Relaxed structures: CrVO4

In CrVO4, every V atom was replaced by Nb, Ta or Bi. Each began in the structure of CrVO4, and the atoms and the lattice relaxed within its symmetry.

CrNbO4 (Cmcm), spin-polarized, relaxed in PBE (VASP):
{"group": "Cmcm", "cell": {"a": 5.743, "b": 8.824, "c": 6.125}, "sites": [["Cr", "4a", 0, 0, 0], ["Nb", "4c", 0, 0.3486, 0.75], ["O", "8f", 0, 0.2218, 0.5196], ["O", "8g", 0.2296, 0.0197, 0.25]]}

CrNbO4 (Cmcm), held on the lattice of CrVO4, spin-polarized, relaxed in PBE (VASP):
{"group": "Cmcm", "cell": {"a": 5.589, "b": 8.359, "c": 6.101}, "sites": [["Cr", "4a", 0, 0, 0], ["Nb", "4c", 0, 0.3529, 0.75], ["O", "8f", 0, 0.2313, 0.5058], ["O", "8g", 0.23, 0.007, 0.25]]}
